Trigonal Mo3SSe3Te2 from first principles

This crystal was built from Pt3SSe3Te2 (P3m1; itself made from PtSe2 by substitution) by replacing Pt by Zr, then replacing Zr by Mo.

Method
Our DFT code relaxed the cell in r2SCAN+rVV10, with our DFT code's soft PAW datasets, plane waves to 500 eV, Gaussian smearing of 0.1 eV. A copy was also relaxed with rVV10 (our DFT code) and LDA (VASP).

Computing times, on virtual CPUs of a shared AMD EPYC server
Method | k-points | One run
r2SCAN+rVV10 (our DFT code) | 10×10×2 | 79 s on 1 CPU
rVV10 (our DFT code) | 10×10×2 | 58 s on 1 CPU
LDA (VASP) | 10×10×2 | not given
r2SCAN+SOC (VASP) | 10×10×2 | not given
r2SCAN (VASP) | 10×10×2 | not given
r2SCAN-L (VASP) | 10×10×2 | not given
HSE12s (our DFT code) | 6×6×1 | 67 s on 2 CPUs
HSE06 (VASP) | 6×6×1 | not given
PBEsol+DMFT (w2dynamics) | 12×12×2 | not given
One run is the wall time to compute the 9-atom cell from scratch, at fixed geometry with those k-points, plus any analysis of its bands, orbitals and charges, which differs between methods. DMFT's k-points and times are for primitive cells, which can have fewer atoms, and one run covers its bands and all the iterations of its loop.

A machine-learned potential finds that this structure, once disturbed, distorts and gains at least 117 meV per atom. The formation energy's elemental references include the S8 molecule. The density of states is a broadened average over interpolated bands, and can be 20% or more from the value at the Fermi level itself.

Structure
The crystal is trigonal (P3m1). Its primitive cell in extended XYZ format, in Å:
9
Lattice="3.3546 0 0 -1.6773 2.9052 0 0 0 20.0921" pbc="T T T"
S 0 1.937 8.323
Se 1.677 0.968 5.188
Se 0 1.937 2.085
Se 1.677 0.968 11.216
Te 1.677 0.968 18.604
Te 0 1.937 14.787
Mo 0 0 0.464
Mo 0 0 6.866
Mo 0 0 12.835

Properties
Property | Method and value
Formation energy (eV/atom) | r2SCAN+rVV10 gives −0.408, rVV10 gives −0.298, LDA gives −0.415
Volume per atom (Å³) | r2SCAN+rVV10 gives 21.76, rVV10 gives 22.46, LDA gives 20.47
Bulk modulus (GPa) | rVV10 gives 44
Density of states at E_F (states/eV per atom) | r2SCAN+rVV10 gives 0.31, rVV10 gives 0.40, LDA gives 0.30
Shear modulus (GPa) | rVV10 gives 17
Highest phonon at Γ (cm⁻¹) | r2SCAN+rVV10 gives 364, rVV10 gives 338

It has no band gap in r2SCAN+rVV10. Dynamical mean-field theory (PBEsol+DMFT in w2dynamics; U = 3.2 eV and J = 0.53 eV on Mo d; a static U of 3 eV on S p and 3 eV on Se p and 2 eV on Te p) describes the paramagnet at 600 K. Such results depend on U and J, and some true Mott insulators stay metals. The paramagnet is a Fermi liquid. It has a mass enhancement of 1.1 and no large unscreened d moment.

Stability
At 0 K, r2SCAN+rVV10 finds no imaginary vibration at the zone centre.